Ti4PdPt3Sn2Si2 (Cmm2)

Ti4PdPt3Sn2Si2 was modelled from TiPtGe (F-43m) by replacing 25% of the Pt by Pd in an ordered pattern, then replacing Ge by Sn, then replacing 50% of the Sn by Si in an ordered pattern.

Method
Structure relaxed by r2SCAN in the program VASP. Also run on that structure: the hybrid PBE0 (VASP). Relaxed separately: PBEsol (GPAW).

Computing times, on virtual CPUs of a shared Intel Xeon server
Method | k-points | One run
r2SCAN (VASP) | 5×5×5 | not given
r2SCAN (GPAW) | 5×5×5 | 22 min on 8 CPUs
PBEsol (GPAW) | 5×5×5 | 4.5 min on 4 CPUs
rSCAN (VASP) | 5×5×5 | not given
PBE0 (VASP) | 3×3×3 | not given
One run is the wall time to compute the 12-atom cell from scratch, at fixed geometry with those k-points, plus any analysis of its bands, orbitals and charges, which differs between methods.

Spin-orbit coupling is left out of the properties listed below, though the crystal holds Pt.

Properties
Method | Band gap (eV) | Formation energy (eV/atom) | Volume per atom (Å³) | Harmonic-mean electron mass (m_e)
r2SCAN | 0.91 | −0.896 | 18.26 | 1.837
PBE0 | 1.87 | n/a | n/a | n/a
PBEsol | 0.81 | −0.827 | 17.94 | 1.255

In r2SCAN the gap is direct in this ordered cell; the valence edge is mainly Ti d; the conduction edge is mainly Ti d. rVV10 in the program VASP disagrees on the harmonic-mean electron mass, giving 0.663 m_e. Local-orbital AM05 in the program SIESTA disagrees on the harmonic-mean electron mass, giving 0.779 m_e.

Stability
At 0 K, the machine-learned potential PET-OMAD-S finds no imaginary vibration at the zone centre. Its r2SCAN energy of mixing from Ti4PdPt3Sn4 and Ti4PdPt3Si4 in the P-43m structure is +25 meV/atom.

Structure
The crystal is orthorhombic (Cmm2). Its primitive cell in POSCAR format:
Ti4PdPt3Sn2Si2
1.0
4.2533 0.0084 4.2533
4.2816 0 -4.2816
0.0059 6.0151 0.0059
Ti Sn Si Pd Pt
4 2 2 1 3
Direct
0.0004 0 0.9996
0.4996 0 0.5004
0.5009 0.4997 0.0009
0.9991 0.4997 0.4991
0.4976 0.5011 0.5024
0.0024 0.5011 0.9976
0.9995 0.9995 0.4995
0.5005 0.9995 0.0005
0.25 0.7686 0.75
0.75 0.7681 0.25
0.75 0.2314 0.75
0.25 0.2314 0.25